Relaxed structures: BaAuAgGe2

One point defect at a time was put into BaAuAgGe2: Ge vacancy; Au vacancy; Au interstitial. The perfect cell has 25 atoms. Its lattice was held, and the atoms relaxed.

A neutral Ge vacancy in BaAuAgGe2 (I-4m2), 25-atom cell, relaxed in r2SCAN:
24
Lattice="-2.3141 6.9423 5.3292 -6.9423 -2.3141 5.3292 6.9423 2.3141 5.3292" pbc="T T T"
Ag -2.363 -0.073 2.742
Au 0 2.314 2.7
Ge -0.134 0.015 4.177
Ba 2.412 2.181 5.202
Ba -2.412 2.448 5.202
Ge -4.628 4.628 6.641
Ge -4.625 0.025 6.686
Ge -0.015 4.648 6.7
Ge 4.625 4.603 6.686
Au -2.309 0.435 7.78
Au 2.309 4.193 7.78
Ag -0.422 6.957 7.794
Ag 0 2.314 8.015
Au -2.429 4.685 8.05
Ag -4.579 2.387 8.071
Ge 2.284 2.159 9.486
Ge -6.808 2.3 9.506
Ge -2.284 2.469 9.486
Ba 0.137 4.711 10.531
Ba 4.491 9.174 10.531
Ba -4.628 4.628 10.852
Ge -2.299 6.922 12.029
Ag -1.892 4.614 13.124
Au 0.115 6.886 13.379

A neutral Ge vacancy in BaAuAgGe2 (I-4m2), 25-atom cell, relaxed in PBEsol:
24
Lattice="-2.2834 6.8501 5.2909 -6.8501 -2.2834 5.2909 6.8501 2.2834 5.2909" pbc="T T T"
Ag -2.335 -0.072 2.719
Au 0 2.283 2.682
Ge -0.13 0.019 4.129
Ba 2.384 2.153 5.175
Ba -2.384 2.414 5.175
Ge -4.566 0.038 6.641
Ge 4.566 4.529 6.641
Ge -4.567 4.567 6.588
Ge -0.028 4.586 6.654
Au -2.271 0.401 7.733
Au 2.271 4.165 7.733
Ag -0.387 6.875 7.748
Ag 0 2.283 7.952
Ag -4.515 2.355 8.01
Au -2.378 4.624 7.99
Ge 2.25 2.137 9.404
Ge -6.72 2.265 9.419
Ge -2.25 2.43 9.404
Ba 0.135 4.649 10.468
Ba 4.432 9.051 10.468
Ba -4.567 4.567 10.761
Ge -2.256 6.831 11.945
Ag -1.896 4.541 13.039
Au 0.094 6.793 13.281

A neutral Au vacancy in BaAuAgGe2 (I-4m2), 25-atom cell, relaxed in r2SCAN:
{"group": "I-4", "cell": {"a": 10.349, "c": 10.658}, "sites": [["Ag", "2c", 0, 0.5, 0.25], ["Ag", "8g", 0.0995, 0.202, 0.7474], ["Au", "8g", 0.0872, 0.2068, 0.2486], ["Ba", "2a", 0, 0, 0], ["Ba", "8g", 0.0979, 0.6947, 0.5104], ["Ge", "4e", 0, 0, 0.3806], ["Ge", "8g", 0.1048, 0.6995, 0.1145], ["Ge", "8g", 0.1069, 0.7123, 0.8763]]}

A neutral Au vacancy in BaAuAgGe2 (I-4m2), 25-atom cell, relaxed in PBEsol:
{"group": "I-4", "cell": {"a": 10.212, "c": 10.582}, "sites": [["Ag", "2c", 0, 0.5, 0.25], ["Ag", "8g", 0.1005, 0.201, 0.7479], ["Au", "8g", 0.0886, 0.206, 0.249], ["Ba", "2a", 0, 0, 0], ["Ba", "8g", 0.0982, 0.6952, 0.5094], ["Ge", "4e", 0, 0, 0.3792], ["Ge", "8g", 0.1045, 0.699, 0.1154], ["Ge", "8g", 0.1051, 0.71, 0.8738]]}

A neutral Au interstitial in BaAuAgGe2 (I-4m2), 25-atom cell, relaxed in r2SCAN:
26
Lattice="-2.3141 6.9423 5.3292 -6.9423 -2.3141 5.3292 6.9423 2.3141 5.3292" pbc="T T T"
Ag -2.253 -0.056 2.557
Au -0.026 2.371 2.739
Ba -2.304 1.834 5.299
Ba 2.309 2.314 5.329
Au -2.319 4.628 5.337
Ge -4.697 4.604 6.608
Ge 4.569 4.64 6.616
Ge 0.059 4.652 6.608
Ge -4.633 0 6.658
Ag -4.591 2.325 7.918
Ag -0.071 2.37 7.886
Ag -0.047 6.932 7.918
Au -2.298 -0.057 8.069
Au 2.378 4.664 8.06
Au -2.319 4.628 8.151
Ge 2.309 2.314 9.268
Ge -6.907 2.323 9.367
Ge -2.388 2.334 9.364
Ge -2.25 6.922 9.364
Ge 2.269 6.934 9.367
Ba -0.019 0.48 10.628
Ba -4.662 4.634 10.648
Ba 0.025 4.622 10.648
Ge -2.265 6.931 11.945
Ag -2.319 4.628 13.2
Au -0.073 6.906 13.389

A neutral Au interstitial in BaAuAgGe2 (I-4m2), 25-atom cell, relaxed in PBEsol:
26
Lattice="-2.2834 6.8501 5.2909 -6.8501 -2.2834 5.2909 6.8501 2.2834 5.2909" pbc="T T T"
Ag -2.216 -0.049 2.542
Au -0.033 2.324 2.717
Ba -2.283 1.803 5.26
Ba 2.279 2.283 5.293
Au -2.288 4.567 5.292
Ge -4.571 0 6.627
Ge -4.648 4.542 6.577
Ge 0.072 4.592 6.577
Ge 4.514 4.576 6.58
Ag -0.076 2.333 7.832
Ag -4.531 2.293 7.871
Ag -0.045 6.841 7.871
Au -2.26 -0.041 8.008
Au 2.336 4.604 7.991
Au -2.288 4.567 8.068
Ge 2.279 2.283 9.182
Ge -6.795 2.288 9.289
Ge -2.354 2.299 9.291
Ge -2.222 6.834 9.291
Ge 2.219 6.845 9.289
Ba -0.01 0.48 10.551
Ba -4.598 4.578 10.571
Ba 0.022 4.556 10.571
Ge -2.24 6.841 11.871
Ag -2.288 4.567 13.117
Au -0.062 6.813 13.281
